Relaxed structures: In4PAs3

In In4PAs3, every In atom was replaced by Al or Ga. Each began in the structure of In4PAs3, and the atoms and the lattice relaxed within its symmetry.

In4PAs3 (Amm2), relaxed in r2SCAN (our DFT code):
{"group": "Amm2", "cell": {"a": 4.285, "b": 8.568, "c": 12.106}, "sites": [["As", "2a", 0, 0, 0.5004], ["As", "4e", 0.5, 0.2493, 0.75], ["In", "2b", 0.5, 0, 0.3747], ["In", "2b", 0.5, 0, 0.8792], ["In", "4d", 0, 0.2454, 0.123], ["P", "2a", 0, 0, 0.9997]]}

In4PAs3 (Amm2), relaxed in SCAN+rVV10 (VASP):
{"group": "Amm2", "cell": {"a": 4.265, "b": 8.509, "c": 12.033}, "sites": [["As", "2a", 0, 0, 0.5002], ["As", "4e", 0.5, 0.2494, 0.7498], ["In", "2b", 0.5, 0, 0.3751], ["In", "2b", 0.5, 0, 0.8791], ["In", "4d", 0, 0.2458, 0.1231], ["P", "2a", 0, 0, 0.9999]]}

In4PAs3 (Amm2), relaxed in LDA (CP2K):
{"group": "Amm2", "cell": {"a": 4.242, "b": 8.484, "c": 11.979}, "sites": [["As", "2a", 0, 0, 0.5005], ["As", "4e", 0.5, 0.2492, 0.75], ["In", "2b", 0.5, 0, 0.3746], ["In", "2b", 0.5, 0, 0.8794], ["In", "4d", 0, 0.2452, 0.1229], ["P", "2a", 0, 0, 0.9997]]}

Al4PAs3 (Amm2), relaxed in SCAN+rVV10 (VASP):
{"group": "Amm2", "cell": {"a": 3.969, "b": 7.936, "c": 11.221}, "sites": [["Al", "2b", 0.5, 0, 0.3737], ["Al", "2b", 0.5, 0, 0.8805], ["Al", "4d", 0, 0.2465, 0.123], ["As", "2a", 0, 0, 0.4993], ["As", "4e", 0.5, 0.2485, 0.75], ["P", "2a", 0, 0, 0.0007]]}

Ga4PAs3 (Amm2), relaxed in r2SCAN (our DFT code):
{"group": "Amm2", "cell": {"a": 3.97, "b": 7.938, "c": 11.216}, "sites": [["As", "2a", 0, 0, 0.5002], ["As", "4e", 0.5, 0.2498, 0.75], ["Ga", "2b", 0.5, 0, 0.3748], ["Ga", "2b", 0.5, 0, 0.8795], ["Ga", "4d", 0, 0.245, 0.1228], ["P", "2a", 0, 0, 0]]}

Ga4PAs3 (Amm2), relaxed in SCAN+rVV10 (VASP):
{"group": "Amm2", "cell": {"a": 3.957, "b": 7.921, "c": 11.182}, "sites": [["As", "2a", 0, 0, 0.4991], ["As", "4e", 0.5, 0.2488, 0.75], ["Ga", "2b", 0.5, 0, 0.3736], ["Ga", "2b", 0.5, 0, 0.88], ["Ga", "4d", 0, 0.247, 0.1231], ["P", "2a", 0, 0, 0.0011]]}

Ga4PAs3 (Amm2), relaxed in LDA (CP2K):
{"group": "Amm2", "cell": {"a": 3.938, "b": 7.874, "c": 11.121}, "sites": [["As", "2a", 0, 0, 0.5002], ["As", "4e", 0.5, 0.2497, 0.75], ["Ga", "2b", 0.5, 0, 0.3748], ["Ga", "2b", 0.5, 0, 0.8797], ["Ga", "4d", 0, 0.2448, 0.1227], ["P", "2a", 0, 0, 0.9999]]}

Ga4PAs3 (Amm2), held on the lattice of In4PAs3, relaxed in r2SCAN (our DFT code):
{"group": "Amm2", "cell": {"a": 4.285, "b": 8.568, "c": 12.106}, "sites": [["As", "2a", 0, 0, 0.4996], ["As", "4e", 0.5, 0.2489, 0.25], ["Ga", "2b", 0.5, 0, 0.3745], ["Ga", "2b", 0.5, 0, 0.8791], ["Ga", "4d", 0, 0.245, 0.123], ["P", "2a", 0, 0, 0.0008]]}

Ga4PAs3 (Amm2), held on the lattice of In4PAs3, relaxed in SCAN+rVV10 (VASP):
{"group": "Amm2", "cell": {"a": 4.264, "b": 8.506, "c": 12.037}, "sites": [["As", "2a", 0, 0, 0.4998], ["As", "4e", 0.5, 0.2488, 0.25], ["Ga", "2b", 0.5, 0, 0.3753], ["Ga", "2b", 0.5, 0, 0.879], ["Ga", "4d", 0, 0.2452, 0.1227], ["P", "2a", 0, 0, 0.0007]]}

Ga4PAs3 (Amm2), held on the lattice of In4PAs3, relaxed in LDA (CP2K):
{"group": "Amm2", "cell": {"a": 4.242, "b": 8.485, "c": 11.979}, "sites": [["As", "2a", 0, 0, 0.4996], ["As", "4e", 0.5, 0.2489, 0.25], ["Ga", "2b", 0.5, 0, 0.3746], ["Ga", "2b", 0.5, 0, 0.8793], ["Ga", "4d", 0, 0.2449, 0.1229], ["P", "2a", 0, 0, 0.0008]]}
